Relaxed structures from a DFT study of interstitial Li in Si2ON2 (Cmc21)

They can include metastable forms and reference structures, such as a clean host or a free molecule. Learned potentials proposed many of the starting structures, and made any amorphous part.

A periodic cell (LiN32O16Si32, charge +1), relaxed in r2SCAN:
81
Lattice="8.8846 -5.5009 0 -8.8846 -5.5009 0 0 -5.5009 -9.712" pbc="T T T"
Si -2.885 -12.958 -9.689
Si 2.828 -12.951 -9.697
Si -7.317 -10.206 -9.702
Si -1.595 -10.211 -9.698
Si 1.548 -10.197 -9.696
Si 7.306 -10.203 -9.688
Si -2.854 -7.462 -9.685
Si 2.863 -7.454 -9.693
O 4.431 -12.545 -9.59
O -0.006 -15.371 -9.472
O -0.024 -9.857 -9.475
O -4.453 -12.631 -9.437
N 2.5 -14.46 -8.954
N -2.512 -14.471 -8.94
N -6.952 -11.713 -8.949
N -1.952 -11.719 -8.943
N 1.916 -11.712 -8.944
N 6.941 -11.72 -8.938
N -2.531 -8.97 -8.944
N 2.487 -8.967 -8.948
Si -1.591 -11.866 -7.266
Si 1.549 -11.857 -7.264
Si -6.029 -9.106 -7.27
Si -2.885 -9.115 -7.261
Si 2.86 -9.112 -7.271
Si 5.998 -9.116 -7.265
Si -1.573 -6.364 -7.259
Si 1.567 -6.36 -7.273
O -0.02 -12.193 -7.017
O 4.428 -9.454 -7.028
O -4.458 -9.438 -7.026
O -0.002 -6.696 -7.018
N -2.532 -13.099 -6.513
N 2.492 -13.093 -6.524
N -1.956 -10.352 -6.515
N 6.936 -10.351 -6.516
N -6.963 -10.342 -6.528
N 1.921 -10.344 -6.52
N -2.514 -7.601 -6.519
N 2.512 -7.591 -6.521
Si 1.551 -4.693 -4.857
Si -1.579 -10.201 -4.846
Si 1.558 -10.199 -4.846
Si 5.999 -7.451 -4.839
Si -6.024 -7.446 -4.85
Si -2.882 -7.449 -4.846
Si 2.859 -7.445 -4.846
Si -1.584 -4.7 -4.843
O -0.012 -9.879 -4.584
O -4.453 -7.133 -4.588
O -0.015 -4.367 -4.586
O 4.429 -7.11 -4.527
N -1.955 -11.711 -4.085
N 1.939 -11.708 -4.091
N -6.4 -8.959 -4.097
N -2.506 -8.961 -4.088
N 2.481 -8.956 -4.094
N 6.371 -8.962 -4.088
N -1.961 -6.21 -4.088
N 1.921 -6.204 -4.099
Si -2.87 -9.105 -2.423
Si 2.855 -9.11 -2.428
Si -7.301 -6.355 -2.42
Si -1.608 -6.357 -2.416
Si 1.521 -6.355 -2.438
Si 7.338 -6.364 -2.426
Si -2.888 -3.612 -2.423
Si 2.844 -3.601 -2.43
O 0.011 -12.197 -2.155
O 4.424 -9.411 -2.155
O -0.035 -6.695 -2.158
O 4.428 -4.047 -2.189
N 1.934 -10.339 -1.664
N -6.364 -7.596 -1.665
N -2.539 -7.602 -1.661
N 6.337 -7.567 -1.677
N 2.525 -7.549 -1.692
Li 4.486 -6.059 -1.724
N 1.947 -4.861 -1.661
N -1.97 -4.845 -1.658
N -1.993 -10.376 -1.648

A periodic cell (LiN64O32Si64, charge -1), relaxed in r2SCAN:
161
Lattice="-8.8846 0 9.712 8.8846 0 9.712 -8.8846 11.0019 0" pbc="T T T"
Si -2.877 3.562 0.008
N -6.405 7.571 0.744
O -8.885 8.768 1.993
Si -2.851 1.86 2.44
Si -1.583 4.664 2.425
Si -6.082 7.467 2.442
Si -10.04 10.042 2.438
Si -7.729 10.042 2.439
O -4.49 7.155 2.673
N -1.939 0.638 3.169
N 1.94 0.638 3.17
N -2.498 3.414 3.169
N -6.949 6.17 3.184
N -6.496 8.95 3.194
Si -1.561 0.814 4.812
Si 1.562 0.815 4.813
Si -2.863 3.559 4.84
Si -1.581 6.328 4.843
Si -11.72 9.097 4.828
Si -6.049 9.098 4.828
Si -6.009 3.578 4.855
Si -7.312 6.331 4.857
O 0 1.163 5.123
O -4.436 3.897 5.095
O -8.884 6.636 5.119
O -4.459 9.4 5.078
N -6.385 2.067 5.61
N -2.493 2.059 5.602
N 2.493 2.059 5.602
N -6.932 4.818 5.614
N -1.943 4.814 5.594
N -6.395 7.577 5.612
N -2.504 7.569 5.61
N -10.818 10.325 5.624
N -6.951 10.325 5.625
Si -6.01 1.923 7.284
Si -2.86 1.915 7.269
Si 2.86 1.915 7.27
Si -7.31 4.673 7.286
Si -1.578 4.666 7.265
Si 1.578 4.666 7.266
Si -11.743 7.434 7.28
Si -6.026 7.434 7.28
Si -2.885 7.423 7.281
Si -10.454 10.178 7.287
Si -7.315 10.178 7.288
Si -1.582 10.176 7.29
O -4.436 1.598 7.523
O 4.436 1.597 7.523
O -8.885 4.346 7.525
O 0 4.367 7.517
O -4.454 7.105 7.527
O -8.885 9.845 7.557
N -6.938 0.683 8.034
N -1.942 0.683 8.047
N 1.942 0.683 8.047
N -6.382 3.431 8.042
N -2.49 3.425 8.033
N 2.49 3.425 8.033
N -10.823 6.186 8.041
N -6.946 6.186 8.041
N -1.976 6.167 8.024
N 1.976 6.167 8.024
N -11.391 8.941 8.047
N -6.379 8.941 8.047
N -2.493 8.925 8.047
Si -7.327 0.83 9.718
Si -1.573 0.823 9.717
Si 1.574 0.823 9.717
Si 7.327 0.829 9.718
Si -6.007 3.562 9.72
Si -2.863 3.571 9.705
Si 2.863 3.571 9.706
Si -10.461 6.33 9.717
Si -7.308 6.33 9.717
Si -1.593 6.315 9.69
Si 1.593 6.315 9.69
Si -14.923 9.107 9.739
Si -11.775 9.084 9.716
Si -5.994 9.084 9.716
Si -2.846 9.107 9.738
O 0 6.696 9.814
O -8.885 1.259 9.896
Li 0 8.833 9.893
O 0 1.141 9.97
O -4.433 3.906 9.952
O 4.433 3.906 9.952
O -8.885 6.655 9.97
O -13.348 9.435 9.972
O -4.422 9.434 9.972
N -15.968 10.287 10.431
N -1.801 10.286 10.43
N -6.36 2.045 10.463
N 6.36 2.044 10.462
N -2.493 2.068 10.47
N 2.493 2.069 10.47
N -10.832 4.813 10.462
N -6.937 4.813 10.462
N -1.927 4.814 10.459
N 1.927 4.814 10.46
N -11.408 7.567 10.466
N -6.362 7.567 10.467
N -2.48 7.571 10.456
N -10.837 10.317 10.472
N -6.933 10.316 10.472
Si -2.874 1.918 12.142
Si 2.874 1.918 12.142
Si -7.301 4.664 12.138
Si -1.571 4.668 12.141
Si 1.571 4.669 12.142
Si -11.793 7.427 12.14
Si -5.976 7.427 12.141
Si -10.459 10.17 12.143
Si -7.311 10.17 12.143
Si -6.033 1.861 12.152
Si -2.803 7.466 12.154
O -4.437 1.594 12.383
O 4.437 1.594 12.383
O 0 4.328 12.375
O -8.885 4.382 12.385
O -4.395 7.155 12.385
O -8.885 9.843 12.384
N -1.937 0.68 12.899
N 1.937 0.68 12.899
N -6.386 3.415 12.882
N -2.498 3.429 12.894
N 2.498 3.43 12.894
N -10.866 6.177 12.888
N -6.903 6.177 12.888
N -1.936 6.17 12.896
N -11.386 8.931 12.895
N -6.383 8.931 12.895
N -2.39 8.95 12.906
Si -1.574 0.824 14.573
Si 1.574 0.824 14.573
Si -6.021 3.56 14.553
Si -2.875 3.578 14.567
Si -7.304 6.329 14.555
Si -1.572 6.331 14.569
Si -11.772 9.078 14.564
Si -5.998 9.078 14.564
O 0 1.14 14.829
O -4.448 3.898 14.808
O -8.885 6.653 14.782
O -4.425 9.4 14.79
N -2.5 2.067 15.322
N -6.942 4.815 15.306
N -1.952 4.818 15.325
N -6.38 7.569 15.322
N -2.489 7.577 15.323
N -10.828 10.31 15.327
N -6.942 10.311 15.327
Si -2.875 1.923 16.996
Si -1.575 4.673 16.998
Si -6 7.424 16.993
Si -7.302 10.177 17.003
O -4.43 7.105 17.24
O -8.885 9.824 17.302
N -1.947 0.683 17.745
N -2.503 3.431 17.754
N -6.391 8.926 17.76

A periodic cell (LiN64O32Si64, charge -1), relaxed in r2SCAN:
161
Lattice="-8.8846 0 9.712 8.8846 0 9.712 -8.8846 11.0019 0" pbc="T T T"
N -6.387 7.56 0.752
Si -2.868 1.923 2.435
Si -1.536 4.661 2.438
Si -6.019 7.412 2.424
Si -10.434 10.17 2.433
Si -7.273 10.215 2.425
O -4.443 7.085 2.674
O -8.855 9.89 2.687
N -1.957 0.672 3.181
N 2.054 0.691 3.162
N -2.483 3.43 3.188
N -6.954 6.176 3.183
N -6.383 8.924 3.178
Si -1.576 0.821 4.85
Si 1.583 0.848 4.798
Si -6.024 9.076 4.844
Si -6.02 3.573 4.862
Si -2.865 3.573 4.861
Si -7.318 6.325 4.858
Si -1.568 6.324 4.857
Si -11.749 9.071 4.853
O 0.004 1.129 5.048
O -4.442 3.893 5.092
O -8.887 6.655 5.106
O -4.442 9.473 5.101
Li 4.404 0.673 5.407
N -6.397 2.065 5.614
N -2.488 2.064 5.613
N 2.452 2.077 5.642
N -6.94 4.82 5.616
N -1.944 4.819 5.615
N -6.38 7.572 5.607
N -2.506 7.57 5.606
N -10.833 10.317 5.613
N -6.893 10.351 5.615
Si -6.019 1.921 7.294
Si -2.865 1.92 7.293
Si 2.834 1.941 7.3
Si -7.313 4.666 7.292
Si -1.573 4.666 7.292
Si 1.576 4.672 7.275
Si -11.752 7.419 7.281
Si -6.018 7.423 7.288
Si -2.868 7.422 7.287
Si -10.456 10.181 7.289
Si -7.305 10.185 7.283
Si -1.579 10.183 7.282
O 4.441 1.542 7.38
O -4.442 1.592 7.509
O -8.89 4.345 7.532
O 0.005 4.346 7.532
O -4.443 7.102 7.523
O -8.876 9.852 7.502
N -6.947 0.682 8.047
N -1.937 0.682 8.046
N -6.387 3.432 8.036
N -2.497 3.431 8.036
N -10.831 6.176 8.04
N -6.945 6.185 8.039
N -1.941 6.184 8.038
N 1.946 6.178 8.041
N -11.373 8.927 8.036
N -6.381 8.938 8.037
N -2.503 8.937 8.037
N 1.95 0.682 8.06
N 2.512 3.442 8.06
Si 1.555 0.823 9.729
Si 7.329 0.822 9.727
Si -7.278 0.862 9.747
Si -1.607 0.861 9.746
Si -6.006 3.549 9.727
Si -2.878 3.549 9.726
Si -11.751 3.58 9.736
Si 2.866 3.581 9.737
Si -10.45 6.322 9.712
Si -7.305 6.313 9.722
Si -1.58 6.312 9.72
Si 1.565 6.324 9.713
Si -14.904 9.076 9.71
Si -11.749 9.075 9.709
Si -6.017 9.078 9.717
Si -2.868 9.077 9.716
O -4.442 3.956 9.902
O -13.326 9.381 9.947
O -8.876 1.142 9.964
O -0.009 1.143 9.965
O 4.442 3.901 9.983
O -8.88 6.653 9.955
O -0.006 6.653 9.955
O -4.442 9.411 9.956
N -6.364 2.074 10.487
N -2.52 2.073 10.486
N 2.498 2.062 10.474
N 6.386 2.061 10.473
N -10.81 4.812 10.477
N -6.936 4.811 10.467
N -1.948 4.81 10.466
N 1.925 4.814 10.478
N -11.383 7.559 10.463
N -6.383 7.567 10.465
N -2.503 7.566 10.464
N -15.819 10.316 10.458
N -10.834 10.314 10.457
N -6.95 10.312 10.474
N -1.934 10.31 10.473
Si 2.867 1.923 12.148
Si -7.262 4.623 12.147
Si -1.623 4.623 12.147
Si -11.751 7.412 12.136
Si -6.022 7.414 12.143
Si -2.863 7.414 12.142
Si -10.496 10.214 12.137
Si -7.335 10.171 12.146
Si -5.598 1.889 12.205
Si -3.283 1.888 12.202
Si 1.536 4.662 12.151
O 4.442 1.613 12.393
O -8.853 4.326 12.399
O -0.031 4.325 12.399
O -4.442 7.117 12.387
O -8.914 9.889 12.398
N -2.053 0.69 12.873
N 1.957 0.673 12.894
N -6.28 3.437 12.888
N -2.605 3.435 12.887
N 2.484 3.431 12.901
N -10.816 6.176 12.894
N -6.94 6.171 12.891
N -1.945 6.17 12.89
N -11.387 8.923 12.889
N -6.41 8.924 12.896
N -2.474 8.924 12.895
O -4.442 1.634 13.571
Si -1.586 0.846 14.511
Si 1.574 0.822 14.562
Si -5.969 3.567 14.562
Si -2.915 3.565 14.561
Si -7.309 6.311 14.563
Si -1.576 6.31 14.562
Si -11.745 9.076 14.556
Si -6.021 9.072 14.566
O -0.005 1.129 14.758
O -8.883 6.654 14.818
O -4.442 9.393 14.795
O -4.441 3.962 14.983
N -6.946 4.803 15.316
N -1.938 4.803 15.315
N -6.388 7.562 15.32
N -2.498 7.561 15.319
N -10.869 10.346 15.325
N -6.937 10.318 15.326
N -2.448 2.08 15.354
Si -2.836 1.938 17.009
Si -1.577 4.67 16.986
Si -6.017 7.42 16.993
Si -7.313 10.182 17.003
O -4.442 7.103 17.24
O -8.893 9.851 17.218
N -6.394 8.928 17.748
N -1.952 0.68 17.771
N -2.513 3.439 17.771

A periodic cell (LiN32O16Si32, charge -1), relaxed in r2SCAN:
81
Lattice="8.8846 -5.5009 0 -8.8846 -5.5009 0 0 -5.5009 -9.712" pbc="T T T"
O -4.449 -12.506 -9.561
O -0.038 -15.306 -9.523
O 4.452 -12.609 -9.48
O 0.015 -9.829 -9.511
N -2.595 -14.44 -8.962
N 2.481 -14.404 -9.015
N -6.966 -11.656 -9.022
N -1.912 -11.69 -8.997
N 6.947 -11.668 -8.981
N 1.974 -11.637 -9.015
N -2.48 -8.924 -8.991
N 2.516 -8.883 -9.038
Si 3.195 -9.042 -7.386
Si -1.559 -11.828 -7.317
Si 1.632 -11.751 -7.336
Si -6.006 -9.055 -7.349
Si -2.847 -9.064 -7.322
Si -1.583 -6.267 -7.307
Si 1.601 -6.33 -7.335
Si 5.629 -9.052 -7.19
O 0.052 -12.022 -7.066
O -4.432 -9.345 -7.103
O 0.008 -6.567 -7.053
N -2.518 -13.026 -6.617
N 2.505 -13.045 -6.59
N -6.891 -10.309 -6.598
N -1.953 -10.306 -6.582
N 2.146 -10.276 -6.578
N 6.794 -10.312 -6.552
N -2.463 -7.561 -6.562
N 2.59 -7.539 -6.608
O 4.738 -8.959 -5.634
Si 1.579 -10.117 -4.955
Si 5.828 -7.557 -4.967
Si -1.608 -10.224 -4.906
Si -6.017 -7.401 -4.923
Si -2.832 -7.418 -4.898
Si 2.942 -7.399 -4.921
Si 1.601 -4.673 -4.937
Si -1.562 -4.637 -4.917
O 0.026 -4.364 -4.766
O -0.008 -9.876 -4.739
O -4.428 -6.994 -4.679
Li 4.4 -10.347 -4.398
O 4.41 -6.87 -4.434
N -2.005 -11.715 -4.173
N 2.001 -11.619 -4.159
N -6.38 -8.905 -4.169
N 1.925 -6.177 -4.174
N -2.491 -8.925 -4.141
N 2.453 -8.886 -4.131
N -1.967 -6.147 -4.119
N 6.581 -8.874 -4.039
Si -2.867 -9.07 -2.461
Si 2.849 -9.031 -2.473
Si -7.328 -6.282 -2.494
Si 1.58 -6.296 -2.5
Si 7.27 -6.318 -2.515
Si 2.861 -3.541 -2.486
O 4.457 -9.431 -2.422
Si -1.573 -6.32 -2.445
Si -2.801 -3.548 -2.443
O -0.015 -12.107 -2.284
O -4.454 -9.351 -2.24
O 0.009 -6.634 -2.234
N -1.973 -10.32 -1.704
N 1.941 -10.28 -1.715
N -2.485 -7.567 -1.698
N 6.383 -7.551 -1.677
N -6.4 -7.524 -1.75
N 2.524 -7.525 -1.717
N -1.957 -4.823 -1.673
N 1.935 -4.783 -1.74
Si 2.867 -1.881 -0.07
Si -2.876 -7.434 -0.007
Si 2.877 -7.391 -0.041
Si -1.557 -4.677 -0.014
Si -7.353 -4.641 -0.043
Si 1.595 -4.619 -0.05
Si 7.248 -4.629 -0.006
Si -2.849 -1.905 -0.013

A periodic cell (LiN64O32Si64, charge -3), relaxed in r2SCAN:
161
Lattice="-8.8846 0 9.712 8.8846 0 9.712 -8.8846 11.0019 0" pbc="T T T"
N -6.376 7.573 0.744
O 0.001 0.944 1.408
Si -2.796 1.897 2.374
Si -1.574 4.662 2.417
Si -6.016 7.455 2.42
Si -10.387 10.202 2.417
Si -7.383 10.203 2.417
O -4.443 7.095 2.672
O -8.885 9.717 2.863
N -2 0.647 3.238
N 2.001 0.647 3.238
N -2.476 3.418 3.181
N -6.937 6.191 3.179
N -6.374 8.953 3.178
Si -2.878 3.549 4.841
Si -5.981 9.088 4.84
Si -1.582 0.806 4.869
Si 1.582 0.806 4.869
Si -6.024 3.55 4.873
Si -7.304 6.335 4.856
Si -1.597 6.309 4.855
O 0 1.107 5.137
O -4.446 3.89 5.079
O -8.884 6.655 5.101
O -4.405 9.399 5.107
N -6.378 2.052 5.624
N -2.488 2.065 5.628
N 2.488 2.066 5.628
N -6.938 4.82 5.605
N -1.98 4.804 5.612
N -6.361 7.569 5.609
N -2.485 7.564 5.608
N -10.855 10.306 5.635
N -6.914 10.307 5.635
Si -6.076 1.823 7.335
Si -2.895 1.914 7.29
Si 2.894 1.914 7.29
Si -1.594 4.65 7.275
Si -7.298 4.661 7.284
Si 1.594 4.65 7.274
Li 0 7.069 7.277
Si -11.784 7.425 7.284
Si -5.985 7.426 7.284
Si -2.835 7.497 7.296
Si -10.465 10.166 7.294
Si -7.304 10.166 7.294
O -4.451 1.609 7.531
O 4.451 1.61 7.531
O -8.885 4.399 7.521
O 0 4.355 7.484
O -4.406 7.12 7.541
O -8.884 9.847 7.532
N -1.942 0.683 8.045
N 1.942 0.683 8.045
N -6.396 3.415 8.024
N -2.508 3.432 8.05
N 2.508 3.432 8.05
N -10.859 6.181 8.034
N -6.911 6.181 8.034
N -1.874 6.204 8.009
N 1.874 6.205 8.009
N -11.389 8.926 8.049
N -6.379 8.927 8.049
N -2.411 8.961 8.04
N -6.957 0.619 8.07
Si -7.736 0.811 9.737
Si -1.579 0.822 9.72
Si 1.579 0.822 9.72
Si 7.737 0.81 9.736
Si -11.692 3.51 9.706
Si -6.076 3.51 9.706
Si -2.909 3.567 9.719
Si 2.909 3.567 9.719
Si -10.467 6.328 9.704
Si -7.303 6.328 9.704
Si -1.594 6.335 9.724
Si 1.594 6.335 9.724
Si -14.961 9.141 9.683
Si -11.788 9.08 9.718
Si -5.98 9.08 9.718
Si -2.808 9.141 9.683
O 0 6.621 9.933
O -8.885 6.663 9.922
O -13.355 9.4 9.944
O -4.413 9.401 9.944
O 0 1.135 9.963
O -4.484 3.849 9.96
O 4.485 3.849 9.959
N -6.528 2.052 10.448
N 6.528 2.051 10.448
N -2.492 2.071 10.468
N 2.492 2.071 10.468
N -10.827 4.823 10.46
N -6.942 4.824 10.46
N -1.98 4.821 10.463
N 1.98 4.821 10.463
N -11.387 7.571 10.472
N -6.382 7.571 10.472
N -2.509 7.573 10.456
N -15.902 10.299 10.473
N -10.846 10.317 10.469
N -6.923 10.317 10.469
N -1.865 10.299 10.473
Si -6.088 1.898 12.085
Si -2.9 1.922 12.138
Si 2.9 1.922 12.138
Si -7.311 4.662 12.129
Si -1.587 4.676 12.14
Si 1.587 4.676 12.14
Si -11.756 7.431 12.149
Si -6.013 7.432 12.149
Si -2.868 7.454 12.132
Si -10.47 10.184 12.149
Si -7.299 10.185 12.149
O -4.482 1.639 12.313
O 4.482 1.638 12.314
O 0 4.367 12.344
O -8.885 4.38 12.39
O -4.442 7.095 12.384
O -8.884 9.887 12.357
N -1.986 0.682 12.893
N 1.986 0.682 12.893
N -6.408 3.418 12.893
N -2.496 3.428 12.898
N 2.497 3.429 12.898
N -10.826 6.18 12.894
N -6.944 6.18 12.893
N -1.948 6.191 12.89
N -11.371 8.929 12.903
N -6.398 8.93 12.904
N -2.511 8.952 12.89
Si -1.562 0.826 14.578
Si 1.562 0.826 14.578
Si -2.86 3.549 14.585
Si -6.006 3.55 14.553
Si -7.287 6.309 14.567
Si -1.58 6.335 14.567
Si -11.69 9.116 14.603
Si -6.079 9.116 14.604
Si -2.904 9.088 14.552
O 0 1.269 14.681
O -4.438 3.89 14.791
O -4.48 9.399 14.82
O -8.884 6.544 14.886
N -2.505 2.052 15.337
N -6.905 4.804 15.324
N -1.946 4.819 15.317
N -6.4 7.564 15.321
N -2.523 7.568 15.321
N -10.731 10.322 15.312
N -7.038 10.323 15.313
O -8.885 8.797 16.685
Si -2.809 1.822 17.047
Si -1.586 4.66 16.996
Si -6.05 7.498 17.008
Si -10.04 10.133 17.007
Si -7.729 10.134 17.008
O -4.479 7.121 17.253
N -2.488 3.414 17.736
N -1.928 0.618 17.782
N -6.475 8.961 17.752

A periodic cell (LiN32O16Si32, charge +1), relaxed in HSE06:
81
Lattice="8.8846 -5.5009 0 -8.8846 -5.5009 0 0 -5.5009 -9.712" pbc="T T T"
Li 0.014 -12.991 -9.651
O 0.013 -15.203 -9.535
O -4.461 -12.583 -9.455
O 4.481 -12.578 -9.464
O 0.01 -9.878 -9.475
N -2.486 -14.436 -8.964
N 2.513 -14.438 -8.963
N -6.976 -11.691 -8.968
N -1.882 -11.736 -9
N 1.898 -11.739 -8.995
N 6.998 -11.688 -8.969
N -2.483 -8.944 -8.963
N 2.502 -8.948 -8.963
Si 1.59 -11.85 -7.285
Si -1.572 -11.847 -7.288
Si -5.991 -9.097 -7.284
Si -2.854 -9.085 -7.288
Si 2.875 -9.088 -7.288
Si 6.013 -9.093 -7.286
Si -1.553 -6.333 -7.282
Si 1.573 -6.336 -7.282
O 0.008 -12.221 -7.125
O 4.444 -9.422 -7.054
O -4.422 -9.423 -7.049
O 0.01 -6.658 -7.021
N -2.505 -13.077 -6.54
N 2.522 -13.082 -6.538
N -6.925 -10.33 -6.531
N -1.922 -10.335 -6.548
N 1.946 -10.338 -6.547
N 6.947 -10.326 -6.532
N -2.483 -7.576 -6.538
N 2.5 -7.58 -6.537
Si -1.56 -10.189 -4.867
Si 1.58 -10.192 -4.867
Si -5.985 -7.434 -4.86
Si -2.849 -7.432 -4.862
Si 2.866 -7.434 -4.861
Si 6.003 -7.432 -4.862
Si -1.556 -4.675 -4.859
Si 1.575 -4.677 -4.858
O 0.011 -9.873 -4.622
O -4.416 -7.101 -4.609
O 4.434 -7.103 -4.61
O 0.01 -4.335 -4.614
N -1.946 -11.695 -4.115
N 1.964 -11.698 -4.114
N -6.367 -8.946 -4.111
N -2.48 -8.944 -4.112
N 2.499 -8.946 -4.111
N 6.387 -8.943 -4.112
N -1.901 -6.199 -4.103
N 1.918 -6.202 -4.102
Si -2.865 -9.099 -2.445
Si 2.883 -9.1 -2.445
Si -7.304 -6.346 -2.445
Si -1.568 -6.336 -2.428
Si 1.583 -6.34 -2.426
Si 7.326 -6.342 -2.446
Si -2.867 -3.584 -2.44
Si 2.886 -3.588 -2.439
O 0.01 -12.16 -2.196
O -4.431 -9.416 -2.182
O 4.451 -9.41 -2.186
O 0.006 -6.682 -2.048
N -1.937 -10.334 -1.685
N 1.962 -10.34 -1.684
N -6.385 -7.585 -1.678
N -2.486 -7.589 -1.675
N 2.494 -7.594 -1.669
N 6.407 -7.582 -1.68
N -1.943 -4.828 -1.682
N 1.961 -4.833 -1.682
Si -2.91 -7.437 -0.013
Si 2.928 -7.438 -0.01
Si -7.294 -4.678 -0.018
Si -1.563 -4.675 -0.016
Si 1.582 -4.678 -0.015
Si 7.319 -4.676 -0.019
Si -2.83 -1.926 -0.008
Si 2.854 -1.93 -0.006

A periodic cell (LiN32O16Si32, net moment 1 μB), relaxed in HSE06:
81
Lattice="8.8846 -5.5009 0 -8.8846 -5.5009 0 0 -5.5009 -9.712" pbc="T T T"
Si -2.87 -12.913 -9.692
Si 2.866 -12.911 -9.69
Si -7.317 -10.163 -9.697
Si 7.314 -10.163 -9.696
Si -1.587 -10.142 -9.688
Si 1.583 -10.141 -9.689
O -4.438 -12.581 -9.452
O -0.002 -9.806 -9.5
O -0.002 -15.347 -9.427
O 4.435 -12.581 -9.45
N -1.951 -11.653 -8.951
N -2.483 -14.412 -8.933
N 2.478 -14.411 -8.933
N -6.938 -11.663 -8.921
N 1.947 -11.652 -8.949
N 6.935 -11.664 -8.923
N -2.512 -8.902 -8.947
N 2.507 -8.901 -8.948
Si -1.579 -11.798 -7.271
Si 1.575 -11.798 -7.27
Si -6.039 -9.054 -7.263
Si -2.894 -9.056 -7.272
Si 2.89 -9.054 -7.273
Si 6.034 -9.056 -7.262
Si -1.574 -6.32 -7.256
Si 1.57 -6.319 -7.255
O -0.002 -12.099 -7.047
O -4.467 -9.38 -7.027
O 4.462 -9.38 -7.026
O -0.002 -6.651 -7.008
N -2.479 -13.051 -6.51
N 2.476 -13.05 -6.508
N -6.973 -10.295 -6.499
N -1.974 -10.298 -6.519
N 1.97 -10.297 -6.52
N 6.969 -10.296 -6.498
N -2.518 -7.55 -6.506
N 2.514 -7.55 -6.504
Si -1.564 -10.142 -4.849
Si 1.56 -10.142 -4.849
Si -6.053 -7.379 -4.83
Si -2.902 -7.42 -4.832
Si 2.898 -7.418 -4.831
Si 6.049 -7.381 -4.832
Si -1.589 -4.666 -4.823
Si 1.585 -4.666 -4.824
O -0.002 -9.741 -4.688
O -4.471 -7.088 -4.591
O 4.468 -7.088 -4.593
O -0.002 -4.375 -4.456
N -1.886 -11.656 -4.099
N 1.882 -11.656 -4.097
N -6.412 -8.9 -4.075
N -2.51 -8.922 -4.074
N 2.505 -8.922 -4.075
N 6.408 -8.9 -4.074
N -1.982 -6.17 -4.079
N 1.979 -6.168 -4.077
Si -2.856 -9.1 -2.397
Si 2.853 -9.098 -2.398
Si -7.525 -6.348 -2.434
Si -1.59 -6.327 -2.416
Si 1.587 -6.327 -2.415
Si 7.518 -6.35 -2.437
Li -0.002 -3.774 -2.383
Si -2.89 -3.517 -2.406
Si 2.886 -3.515 -2.407
O -0.004 -1.886 -2.345
O -4.445 -9.388 -2.153
O 4.441 -9.391 -2.157
O -0.001 -6.602 -2.199
N -2.494 -7.563 -1.651
N -6.392 -7.515 -1.666
N 6.386 -7.516 -1.667
N -1.881 -4.759 -1.688
N 1.878 -4.758 -1.689
N -1.936 -10.338 -1.644
N 1.933 -10.335 -1.644
N 2.493 -7.562 -1.65
Si -2.874 -1.881 -0.004
Si 2.87 -1.88 -0.004

A periodic cell (LiN32O16Si32, charge -1), relaxed in HSE06:
81
Lattice="8.8846 -5.5009 0 -8.8846 -5.5009 0 0 -5.5009 -9.712" pbc="T T T"
Si -2.889 -12.912 -9.69
Si 2.885 -12.911 -9.688
Si -1.589 -10.141 -9.679
Si 1.586 -10.143 -9.679
O -4.464 -12.585 -9.478
O 4.46 -12.585 -9.476
O -0.001 -9.836 -9.471
O -0.001 -15.319 -9.446
N -2.484 -14.403 -8.925
N 2.479 -14.402 -8.924
N -6.95 -11.643 -8.909
N -1.983 -11.644 -8.939
N 1.978 -11.644 -8.936
N 6.946 -11.644 -8.913
N -2.495 -8.891 -8.932
N 2.49 -8.891 -8.931
Si -1.585 -11.784 -7.263
Si 1.579 -11.785 -7.26
Si -6.04 -9.04 -7.256
Si -2.888 -9.044 -7.261
Si 2.884 -9.044 -7.261
Si 6.036 -9.042 -7.258
Si -1.575 -6.305 -7.251
Si 1.571 -6.306 -7.248
O -0.003 -12.081 -7.073
O -4.464 -9.363 -7.025
O 4.46 -9.365 -7.025
O -0.003 -6.637 -6.989
N -2.469 -13.042 -6.498
N 2.464 -13.042 -6.495
N -6.96 -10.289 -6.492
N -1.969 -10.284 -6.505
N 1.965 -10.284 -6.504
N 6.957 -10.289 -6.492
N -2.525 -7.535 -6.497
N 2.52 -7.537 -6.495
Si -1.566 -10.13 -4.822
Si 1.56 -10.132 -4.821
Si -6.093 -7.361 -4.805
Si -2.932 -7.416 -4.824
Si 2.929 -7.415 -4.823
Si 6.091 -7.361 -4.808
Si -1.598 -4.67 -4.819
Si 1.595 -4.673 -4.819
O -0.002 -9.7 -4.66
O -4.5 -7.075 -4.593
O 4.498 -7.077 -4.594
O -0.001 -4.467 -4.489
N -1.855 -11.638 -4.084
N 1.85 -11.639 -4.082
N -6.42 -8.9 -4.074
N -2.542 -8.916 -4.067
N 2.536 -8.916 -4.069
N 6.417 -8.898 -4.073
N -2.016 -6.166 -4.071
N 2.013 -6.167 -4.068
O -0.007 -2.178 -2.791
Si -2.883 -9.11 -2.382
Si 2.878 -9.112 -2.384
Si -7.718 -6.409 -2.429
Si 7.716 -6.409 -2.432
Si -1.599 -6.337 -2.416
Si 1.598 -6.339 -2.413
Li -0.002 -3.916 -2.421
Si -2.837 -3.493 -2.394
Si 2.832 -3.492 -2.395
O -0.001 -6.608 -2.231
O -4.489 -9.322 -2.136
O 4.484 -9.328 -2.145
N -1.871 -4.773 -1.677
N 1.868 -4.774 -1.678
N -1.977 -10.335 -1.65
N 1.975 -10.335 -1.648
N -2.503 -7.558 -1.645
N 2.503 -7.56 -1.643
N -6.508 -7.527 -1.633
N 6.501 -7.525 -1.637
Si -7.316 -4.65 -0.016
Si 7.313 -4.65 -0.018
Si -2.836 -1.868 -0.008
Si 2.832 -1.867 -0.004
